Relaxed structures: BaSb

In BaSb, every Sb atom was replaced by P, As or Bi. Each began in the structure of BaSb, and the atoms and the lattice relaxed within its symmetry.

BaSb (P-6m2), relaxed in r2SCAN (our DFT code):
{"group": "P-6m2", "cell": {"a": 5.459, "c": 6.779}, "sites": [["Ba", "1a", 0, 0, 0], ["Ba", "1d", "1/3", "2/3", 0.5], ["Sb", "2i", "2/3", "1/3", 0.2199]]}

BaSb (P-6m2), relaxed in PBEsol (our DFT code):
{"group": "P-6m2", "cell": {"a": 5.385, "c": 6.606}, "sites": [["Ba", "1a", 0, 0, 0], ["Ba", "1d", "1/3", "2/3", 0.5], ["Sb", "2i", "2/3", "1/3", 0.2245]]}

BaSb (P-6m2), relaxed in LDA (GPAW):
{"group": "P-6m2", "cell": {"a": 5.339, "c": 6.54}, "sites": [["Ba", "1a", 0, 0, 0], ["Ba", "1d", "1/3", "2/3", 0.5], ["Sb", "2i", "2/3", "1/3", 0.2249]]}

BaP (P-6m2), relaxed in r2SCAN (our DFT code):
{"group": "P-6m2", "cell": {"a": 5.082, "c": 6.068}, "sites": [["Ba", "1a", 0, 0, 0], ["Ba", "1d", "1/3", "2/3", 0.5], ["P", "2i", "2/3", "1/3", 0.1925]]}

BaP (P-6m2), relaxed in PBEsol (our DFT code):
{"group": "P-6m2", "cell": {"a": 5.017, "c": 5.914}, "sites": [["Ba", "1a", 0, 0, 0], ["Ba", "1d", "1/3", "2/3", 0.5], ["P", "2i", "2/3", "1/3", 0.1968]]}

BaP (P-6m2), relaxed in LDA (GPAW):
{"group": "P-6m2", "cell": {"a": 4.995, "c": 5.856}, "sites": [["Ba", "1a", 0, 0, 0], ["Ba", "1d", "1/3", "2/3", 0.5], ["P", "2i", "2/3", "1/3", 0.1983]]}

BaAs (P-6m2), relaxed in PBEsol (our DFT code):
{"group": "P-6m2", "cell": {"a": 5.118, "c": 6.14}, "sites": [["As", "2i", "2/3", "1/3", 0.2112], ["Ba", "1a", 0, 0, 0], ["Ba", "1d", "1/3", "2/3", 0.5]]}

BaAs (P-6m2), relaxed in LDA (GPAW):
{"group": "P-6m2", "cell": {"a": 5.086, "c": 6.078}, "sites": [["As", "2i", "2/3", "1/3", 0.2125], ["Ba", "1a", 0, 0, 0], ["Ba", "1d", "1/3", "2/3", 0.5]]}

BaBi (P-6m2), unstable to distortion according to a learned potential, relaxed in PBEsol (our DFT code):
{"group": "P-6m2", "cell": {"a": 5.45, "c": 6.824}, "sites": [["Ba", "1a", 0, 0, 0], ["Ba", "1d", "1/3", "2/3", 0.5], ["Bi", "2i", "2/3", "1/3", 0.232]]}

BaBi (P-6m2), unstable to distortion according to a learned potential, relaxed in LDA (GPAW):
{"group": "P-6m2", "cell": {"a": 5.398, "c": 6.758}, "sites": [["Ba", "1a", 0, 0, 0], ["Ba", "1d", "1/3", "2/3", 0.5], ["Bi", "2i", "2/3", "1/3", 0.2323]]}

BaAs (P-6m2), held on the lattice of BaSb, relaxed in r2SCAN (our DFT code):
{"group": "P-6m2", "cell": {"a": 5.459, "c": 6.779}, "sites": [["As", "2i", "2/3", "1/3", 0.1944], ["Ba", "1a", 0, 0, 0], ["Ba", "1d", "1/3", "2/3", 0.5]]}

BaAs (P-6m2), held on the lattice of BaSb, relaxed in PBEsol (our DFT code):
{"group": "P-6m2", "cell": {"a": 5.386, "c": 6.606}, "sites": [["As", "2i", "2/3", "1/3", 0.1981], ["Ba", "1a", 0, 0, 0], ["Ba", "1d", "1/3", "2/3", 0.5]]}

BaAs (P-6m2), held on the lattice of BaSb, relaxed in LDA (GPAW):
{"group": "P-6m2", "cell": {"a": 5.339, "c": 6.54}, "sites": [["As", "2i", "2/3", "1/3", 0.1995], ["Ba", "1a", 0, 0, 0], ["Ba", "1d", "1/3", "2/3", 0.5]]}
